Relaxed structures: Sn2Te5

In Sn2Te5, every Sn atom was replaced by Si, Ge or Pb. Each began in the structure of Sn2Te5, and the atoms and the lattice relaxed within its symmetry.

Sn2Te5 (C2/m), relaxed in r2SCAN (VASP):
{"group": "C2/m", "cell": {"a": 14.598, "b": 4.314, "c": 9.912, "beta": 124.5}, "sites": [["Sn", "4i", 0.1222, 0.5, 0.3622], ["Te", "2a", 0, 0, 0], ["Te", "4i", 0.1042, 0.5, 0.9076], ["Te", "4i", 0.1167, 0, 0.565]]}

Sn2Te5 (C2/m), relaxed in PBEsol (VASP):
{"group": "C2/m", "cell": {"a": 13.965, "b": 4.278, "c": 9.257, "beta": 123.32}, "sites": [["Sn", "4i", 0.1224, 0.5, 0.3547], ["Te", "2a", 0, 0, 0], ["Te", "4i", 0.1172, 0.5, 0.9128], ["Te", "4i", 0.1234, 0, 0.5782]]}

Sn2Te5 (C2/m), relaxed in WC (SIESTA) (doubtful: it relaxed to a cell whose proportions differ from the given one's by over 8%):
{"group": "C2/m", "cell": {"a": 13.51, "b": 4.317, "c": 8.998, "beta": 120.73}, "sites": [["Sn", "4i", 0.1182, 0.5, 0.3496], ["Te", "2a", 0, 0, 0], ["Te", "4i", 0.1296, 0.5, 0.9149], ["Te", "4i", 0.1331, 0, 0.5898]]}

Si2Te5 (C2/m), relaxed in PBEsol (VASP) (doubtful: it relaxed to a cell whose proportions differ from the given one's by over 8%):
{"group": "C2/m", "cell": {"a": 12.508, "b": 4.78, "c": 8.224, "beta": 122.24}, "sites": [["Si", "4i", 0.1455, 0.5, 0.4621], ["Te", "2a", 0, 0, 0], ["Te", "4i", 0.0737, 0.5, 0.8448], ["Te", "4i", 0.1823, 0, 0.6272]]}

Si2Te5 (C2/m), relaxed in WC (SIESTA) (doubtful: it relaxed to a cell whose proportions differ from the given one's by over 8%):
{"group": "C2/m", "cell": {"a": 12.227, "b": 4.822, "c": 8.25, "beta": 122.58}, "sites": [["Si", "4i", 0.141, 0.5, 0.4606], ["Te", "2a", 0, 0, 0], ["Te", "4i", 0.0833, 0.5, 0.854], ["Te", "4i", 0.1799, 0, 0.6259]]}

Ge2Te5 (C2/m), unstable to distortion according to a learned potential, relaxed in PBEsol (VASP):
{"group": "C2/m", "cell": {"a": 13.537, "b": 4.16, "c": 9.135, "beta": 125.47}, "sites": [["Ge", "4i", 0.1218, 0.5, 0.3655], ["Te", "2a", 0, 0, 0], ["Te", "4i", 0.115, 0.5, 0.9035], ["Te", "4i", 0.1314, 0, 0.5761]]}

Ge2Te5 (C2/m), unstable to distortion according to a learned potential, relaxed in WC (SIESTA) (doubtful: it relaxed to a cell whose proportions differ from the given one's by over 8%):
{"group": "C2/m", "cell": {"a": 13.389, "b": 4.195, "c": 8.978, "beta": 124.36}, "sites": [["Ge", "4i", 0.1207, 0.5, 0.3638], ["Te", "2a", 0, 0, 0], ["Te", "4i", 0.1213, 0.5, 0.9042], ["Te", "4i", 0.1367, 0, 0.5841]]}

Pb2Te5 (C2/m), unstable to distortion according to a learned potential, relaxed in PBEsol (VASP):
{"group": "C2/m", "cell": {"a": 13.957, "b": 4.377, "c": 9.199, "beta": 122.02}, "sites": [["Pb", "4i", 0.1224, 0.5, 0.3508], ["Te", "2a", 0, 0, 0], ["Te", "4i", 0.1201, 0, 0.5839], ["Te", "4i", 0.1214, 0.5, 0.9219]]}

Pb2Te5 (C2/m), unstable to distortion according to a learned potential, relaxed in WC (SIESTA) (doubtful: it relaxed to a cell whose proportions differ from the given one's by over 8%):
{"group": "C2/m", "cell": {"a": 13.381, "b": 4.447, "c": 8.81, "beta": 118.94}, "sites": [["Pb", "4i", 0.1175, 0.5, 0.3518], ["Te", "2a", 0, 0, 0], ["Te", "4i", 0.1343, 0, 0.6079], ["Te", "4i", 0.1407, 0.5, 0.9381]]}

Pb2Te5 (C2/m), held on the lattice of Sn2Te5, relaxed in r2SCAN (VASP):
{"group": "C2/m", "cell": {"a": 14.586, "b": 4.322, "c": 9.886, "beta": 124.44}, "sites": [["Pb", "4i", 0.1208, 0.5, 0.3543], ["Te", "2a", 0, 0, 0], ["Te", "4i", 0.1134, 0.5, 0.9223], ["Te", "4i", 0.1145, 0, 0.57]]}

Pb2Te5 (C2/m), held on the lattice of Sn2Te5, relaxed in PBEsol (VASP):
{"group": "C2/m", "cell": {"a": 13.934, "b": 4.288, "c": 9.227, "beta": 123.16}, "sites": [["Pb", "4i", 0.1221, 0.5, 0.3525], ["Te", "2a", 0, 0, 0], ["Te", "4i", 0.1225, 0, 0.5895], ["Te", "4i", 0.1264, 0.5, 0.9276]]}

Pb2Te5 (C2/m), held on the lattice of Sn2Te5, relaxed in WC (SIESTA) (doubtful: it relaxed to a cell whose proportions differ from the given one's by over 8%):
{"group": "C2/m", "cell": {"a": 13.451, "b": 4.335, "c": 8.923, "beta": 120.26}, "sites": [["Pb", "4i", 0.1178, 0.5, 0.3533], ["Te", "2a", 0, 0, 0], ["Te", "4i", 0.136, 0, 0.6109], ["Te", "4i", 0.142, 0.5, 0.9397]]}
